Computed properties of NaVPO5 (C2/c)

The starting structure is Materials Project mp-19291.

VASP relaxed the cell in r2SCAN, with PBE PAW potentials (O, Na_pv, P, V_sv), a 520 eV cutoff, Gaussian smearing of 0.1 eV. That geometry also served for LDA+U (GPAW; U = 3.25 eV on V 3d). A copy was also relaxed with PBEsol (VASP).

Computing times, on virtual CPUs of a shared Intel Xeon server
Method | k-points | One run
r2SCAN (VASP) | 6×6×5 | not given
PBEsol (VASP) | 6×6×5 | not given
LDA+U (GPAW) | 6×6×5 | 7 min on 8 CPUs
r2SCAN+rVV10 (VASP) | 6×6×5 | not given
One run is the wall time to compute the 16-atom cell from scratch, at fixed geometry with those k-points, plus any analysis of its bands, orbitals and charges, which differs between methods.

The formation energy's elemental references include orthorhombic P. The density of states is a broadened average over interpolated bands, and can be 20% or more from the value at the Fermi level itself. The spins were started parallel.

data_NaVPO5
_symmetry_space_group_name_H-M 'C2/c'
_symmetry_Int_Tables_number 15
_cell_length_a 6.524
_cell_length_b 8.467
_cell_length_c 6.89
_cell_angle_alpha 90
_cell_angle_beta 114.32
_cell_angle_gamma 90
loop_
_atom_site_label
_atom_site_fract_x
_atom_site_fract_y
_atom_site_fract_z
O1 0.0983 0.2157 0.1247
O2 0 0.0624 0.75
O3 0.3179 0.0711 0.596
Na1 0 0.6701 0.25
P1 0 0.3196 0.25
V1 0 0 0

Property | Method and value
Band gap (eV) | r2SCAN gives 0.08, PBEsol gives 0.00, LDA+U gives 1.25
Formation energy (eV/atom) | r2SCAN gives −2.597, PBEsol gives −2.400
Spin moment per atom (μB) | r2SCAN gives 0.13, PBEsol gives 0.12, LDA+U gives 0.12
Volume per atom (Å³) | r2SCAN gives 10.84, PBEsol gives 10.87
Density of states within 0.4 eV of E_F (states/eV per atom) | PBEsol gives 0.25

The r2SCAN gap is so narrow that the bands may be crossed or inverted.

A sample of this composition has been made, with a cell that fits P21/c (Mukharjee et al., 2019).